Relaxed structures: TaWAl6

One point defect at a time was put into TaWAl6: Ta vacancy; W-on-Ta antisite. The perfect cell has 32 atoms. Its lattice was held, and the atoms relaxed.

TaWAl6 (P4/mmm), relaxed in PBEsol (VASP):
{"group": "P4/mmm", "cell": {"a": 3.821, "c": 8.356}, "sites": [["Al", "1b", 0, 0, 0.5], ["Al", "1c", 0.5, 0.5, 0], ["Al", "4i", 0, 0.5, 0.2463], ["Ta", "1d", 0.5, 0.5, 0.5], ["W", "1a", 0, 0, 0]]}

A neutral Ta vacancy in TaWAl6 (P4/mmm), 32-atom cell, relaxed in PBEsol (VASP):
{"group": "I4/mmm", "cell": {"a": 7.641, "c": 16.712}, "sites": [["Al", "4d", 0, 0.5, 0.25], ["Al", "4e", 0, 0, 0.2536], ["Al", "8h", 0.238, 0.238, 0.5], ["Al", "16n", 0, 0.2481, 0.1254], ["Al", "16n", 0, 0.2509, 0.3735], ["Ta", "2a", 0, 0, 0], ["Ta", "4c", 0, 0.5, 0], ["W", "8f", 0.25, 0.25, 0.25]]}

A neutral W-on-Ta antisite in TaWAl6 (P4/mmm), 32-atom cell, relaxed in PBEsol (VASP) (doubtful: the cells may differ in a second way, such as a distortion that only some of them made, so their differences needn't come from the stated change):
32
Lattice="0 7.6411 0 -7.6411 0 0 3.8205 3.8205 8.3562" pbc="T T T"
W -0.118 0.114 0.011
Al -2.001 1.987 0.011
W -7.552 3.717 0.014
W -3.938 3.934 0.011
Al -1.845 5.662 0.028
Al -5.821 5.807 0.011
W -3.731 7.538 0.007
Al -3.839 1.915 2.047
Al -5.744 7.651 2.047
Al -0.009 1.915 2.078
Al -5.744 3.821 2.077
Al -1.925 3.824 2.06
Al -3.836 5.737 2.081
Al -0.012 5.737 2.06
Al -1.925 7.648 2.081
Ta -1.956 1.931 4.189
Al -3.867 3.83 4.189
Al 0.019 3.791 4.189
Ta -1.905 5.718 4.189
Ta 1.88 5.766 4.189
Al -3.83 7.641 4.189
Al -0.017 7.681 4.189
W -5.711 9.526 4.189
Al -1.925 3.824 6.318
Al 1.897 3.821 6.301
Al -3.836 5.737 6.297
Al -0.012 5.737 6.318
Al -1.925 7.648 6.297
Al 1.897 7.651 6.331
Al -3.839 9.556 6.331
Al -0.009 9.556 6.3
Al -1.845 5.662 8.35
